Relaxed structures: Cd3SeTe2

In Cd3SeTe2, every Cd atom was replaced by Zn or Hg. Each began in the structure of Cd3SeTe2, and the atoms and the lattice relaxed within its symmetry.

Cd3SeTe2 (Imm2), relaxed in r2SCAN (our DFT code):
{"group": "Imm2", "cell": {"a": 4.543, "b": 13.622, "c": 6.398}, "sites": [["Cd", "2a", 0, 0, 0.9795], ["Cd", "4d", 0, 0.3414, 0.0104], ["Se", "2b", 0, 0.5, 0.2532], ["Te", "4d", 0, 0.1653, 0.2483]]}

Cd3SeTe2 (Imm2), relaxed in MS-B86bl (VASP):
{"group": "Imm2", "cell": {"a": 4.563, "b": 13.678, "c": 6.43}, "sites": [["Cd", "2a", 0, 0, 0.9819], ["Cd", "4d", 0, 0.3408, 0.0092], ["Se", "2b", 0, 0.5, 0.2526], ["Te", "4d", 0, 0.1655, 0.2486]]}

Zn3SeTe2 (Imm2), relaxed in r2SCAN (our DFT code):
{"group": "Imm2", "cell": {"a": 4.226, "b": 12.662, "c": 5.95}, "sites": [["Se", "2b", 0, 0.5, 0.252], ["Te", "4d", 0, 0.1653, 0.2488], ["Zn", "2a", 0, 0, 0.9783], ["Zn", "4d", 0, 0.3421, 0.0111]]}

Zn3SeTe2 (Imm2), relaxed in MS-B86bl (VASP):
{"group": "Imm2", "cell": {"a": 4.244, "b": 12.718, "c": 5.975}, "sites": [["Se", "2b", 0, 0.5, 0.2526], ["Te", "4d", 0, 0.1656, 0.2492], ["Zn", "2a", 0, 0, 0.9797], ["Zn", "4d", 0, 0.3421, 0.0097]]}

Hg3SeTe2 (Imm2), relaxed in r2SCAN (our DFT code):
{"group": "Imm2", "cell": {"a": 4.565, "b": 13.689, "c": 6.42}, "sites": [["Hg", "2a", 0, 0, 0.9842], ["Hg", "4d", 0, 0.3414, 0.0084], ["Se", "2b", 0, 0.5, 0.253], ["Te", "4d", 0, 0.166, 0.2481]]}

Hg3SeTe2 (Imm2), relaxed in MS-B86bl (VASP):
{"group": "Imm2", "cell": {"a": 4.569, "b": 13.693, "c": 6.429}, "sites": [["Hg", "2a", 0, 0, 0.9871], ["Hg", "4d", 0, 0.3398, 0.0071], ["Se", "2b", 0, 0.5, 0.2514], ["Te", "4d", 0, 0.166, 0.2487]]}

Hg3SeTe2 (Imm2), held on the lattice of Cd3SeTe2, relaxed in r2SCAN (our DFT code):
{"group": "Imm2", "cell": {"a": 4.543, "b": 13.623, "c": 6.399}, "sites": [["Hg", "2a", 0, 0, 0.9839], ["Hg", "4d", 0, 0.3414, 0.0085], ["Se", "2b", 0, 0.5, 0.2532], ["Te", "4d", 0, 0.166, 0.248]]}

Hg3SeTe2 (Imm2), held on the lattice of Cd3SeTe2, relaxed in MS-B86bl (VASP):
{"group": "Imm2", "cell": {"a": 4.563, "b": 13.678, "c": 6.43}, "sites": [["Hg", "2a", 0, 0, 0.9869], ["Hg", "4d", 0, 0.3397, 0.0072], ["Se", "2b", 0, 0.5, 0.2513], ["Te", "4d", 0, 0.166, 0.2487]]}
